Computed properties of Pd2Ga (I4/mcm)

This crystal was built from Co2B (I4/mcm) by replacing Co by Pd, then replacing B by Ga.

Structure relaxed by PBEsol in the program GPAW. Relaxed separately: the hybrid HSE06 (our DFT code), the machine-learned potential PET-MAD-S 1.6 and r2SCAN (our DFT code).

Computing times, on virtual CPUs of a shared AMD EPYC server
Method | k-points | One run
PBEsol (GPAW) | 9×9×9 | not given
r2SCAN (our DFT code) | 9×9×9 | 20 s on 1 CPU
mBEEF (VASP) | 9×9×9 | not given
HSE06 (our DFT code) | 7×7×7 | 35 s on 4 CPUs
PET-MAD-S 1.6 | n/a | under 1 s on 1 CPU
One run is the wall time to compute the 6-atom cell from scratch, at fixed geometry with those k-points, plus any analysis of its bands, orbitals and charges, which differs between methods.

HSE06 tends to make a metal's bands too wide and its moments too large, so a GGA is often nearer to measurement. The density of states is a broadened average over interpolated bands, and can be 20% or more from the value at the Fermi level itself.

{"space_group": "I4/mcm (No. 140)", "abc_angstrom": [5.809, 5.809, 5.26], "angles": [90, 90, 90], "sites": [["Ga", "4a", 0, 0, 0.25], ["Pd", "8h", 0.3374, 0.1626, 0]]}

At 0 K, PBEsol in our DFT code finds no imaginary vibration at the zone centre.

Property | Method and value
Formation energy (eV/atom) | PBEsol gives −0.519, HSE06 gives −0.693, PET-MAD-S 1.6 gives −0.529, r2SCAN gives −0.523
Volume per atom (Å³) | PBEsol gives 14.79, HSE06 gives 15.08, PET-MAD-S 1.6 gives 14.96, r2SCAN gives 15.00
Bulk modulus (GPa) | HSE06 gives 146, PET-MAD-S 1.6 gives 137, r2SCAN gives 155
Density of states at E_F (states/eV per atom) | PBEsol gives 0.39, HSE06 gives 0.30, r2SCAN gives 0.37
Highest phonon at Γ (cm⁻¹) | HSE06 gives 272, PET-MAD-S 1.6 gives 272, r2SCAN gives 276

It has no band gap in PBEsol. It has none in HSE06 either.